Ag3Au3Cu (Imm2)

This crystal was modelled from Ag6Cu (Immm) by replacing 50% of the Ag by Au in an ordered pattern.

How was it computed?
Structure relaxed by r2SCAN in a DFT program. Relaxed separately: the hybrid HSE06, PBEsol and the machine-learned potential PET-OMat-S.

Computing times, on virtual CPUs of a shared Intel Xeon server
Method | k-points | One run
r2SCAN | 12×12×12 | 6.2 min on 2 CPUs
PBEsol | 12×12×12 | 7.3 min on 1 CPU
r2SCAN+SOC | 12×12×12 | 4 min on 6 CPUs
HSE06 | 10×10×10 | 2.7 min on 16 CPUs
PET-OMat-S | n/a | under 1 s on 1 CPU
One run is the wall time to compute the 7-atom cell from scratch, at fixed geometry with those k-points, plus any analysis of its bands, orbitals and charges, which differs between methods.

HSE06 tends to make a metal's bands too wide and its moments too large, so a GGA is often nearer to measurement. The density of states is a broadened average over interpolated bands, and can be 20% or more from the value at the Fermi level itself.

Where are the atoms?
The crystal is orthorhombic (Imm2). Its primitive cell in fractional coordinates:
a, b, c = 2.881, 3.967, 10.471 Å; α, β, γ = 100.92°, 97.91°, 90°
Cu 0.9991 0.9991 0.9982
Ag 0.8609 0.8609 0.7218
Ag 0.7131 0.7131 0.4263
Ag 0.5676 0.5676 0.1352
Au 0.1378 0.1378 0.2755
Au 0.2868 0.2868 0.5736
Au 0.4347 0.4347 0.8694

What does the calculation predict?
Property | r2SCAN | HSE06 | PBEsol | PET-OMat-S
Formation energy (eV/atom) | −0.034 | −0.034 | −0.023 | −0.038
Volume per atom (Å³) | 16.62 | 16.89 | 16.09 | 17.04
Bulk modulus (GPa) | n/a | n/a | 148 | 112
Density of states within 0.4 eV of E_F (states/eV per atom) | 0.26 | 0.22 | 0.27 | n/a
Shear modulus (GPa) | n/a | n/a | 32 | 21
Debye temperature from elasticity (K) | n/a | n/a | 198 | 163

It has no band gap in r2SCAN. It has none in HSE06 either.

What is known of its stability?
At 0 K, PBEsol finds no imaginary vibration at the zone centre.